Computed properties of Li2GaScO4 (P-3m1)

Li2GaScO4 was modelled from Cu2GaAlO4 (P-3m1; itself made from CuGaO2 by substitution) by replacing Al by Sc, then replacing Cu by Li.

How was it computed?
The geometry is from PBEsol (VASP, 520 eV cutoff) under symmetry constraints. Single-point runs followed with the hybrid HSE06 (VASP) and rSCAN (GPAW). Values from the machine-learned potential MACE-MPA-0 follow a separate relaxation.

Computing times, on virtual CPUs of a shared server
Method | k-points | One run
PBEsol (VASP) | 9×9×2 | not given
rSCAN (GPAW) | 9×9×2 | 3.6 min on 2 CPUs
HSE06 (VASP) | 5×5×1 | not given
MACE-MPA-0 | n/a | under 1 s on 1 CPU
One run is the wall time to compute the 8-atom cell from scratch, at fixed geometry with those k-points, plus any analysis of its bands, orbitals and charges, which differs between methods.

A machine-learned potential finds that this structure, once disturbed, distorts and gains at least 138 meV per atom.

Where are the atoms?
The crystal is trigonal (P-3m1). Its primitive cell in fractional coordinates:
a, b, c = 3.093, 3.093, 11.242 Å; α, β, γ = 90°, 90°, 120°
O 0.3333 0.6667 0.4113
O 0.6667 0.3333 0.903
O 0.3333 0.6667 0.097
O 0.6667 0.3333 0.5887
Sc 0 0 0
Li 0.6667 0.3333 0.7464
Li 0.3333 0.6667 0.2536
Ga 0 0 0.5

Sc has 6 O at 2.09 Å; Ga has 6 O at 2.05 Å.

What does the calculation predict?
Property | Method and value
Band gap (eV) | PBEsol gives 2.77, HSE06 gives 4.40, rSCAN gives 3.33
Formation energy (eV/atom) | PBEsol gives −2.381, MACE-MPA-0 gives −2.416
Volume per atom (Å³) | PBEsol gives 11.65, MACE-MPA-0 gives 12.15
Harmonic-mean electron mass (m_e) | PBEsol gives 0.391
Harmonic-mean hole mass (m_e) | PBEsol gives 1.06
Long-wavelength refractive index | PBEsol gives 1.93

In PBEsol the gap is direct; the valence edge is mainly O p.

What is known of its stability?
At 0 K, PBEsol finds it unstable, with imaginary vibration at the zone centre (down to 177i cm⁻¹).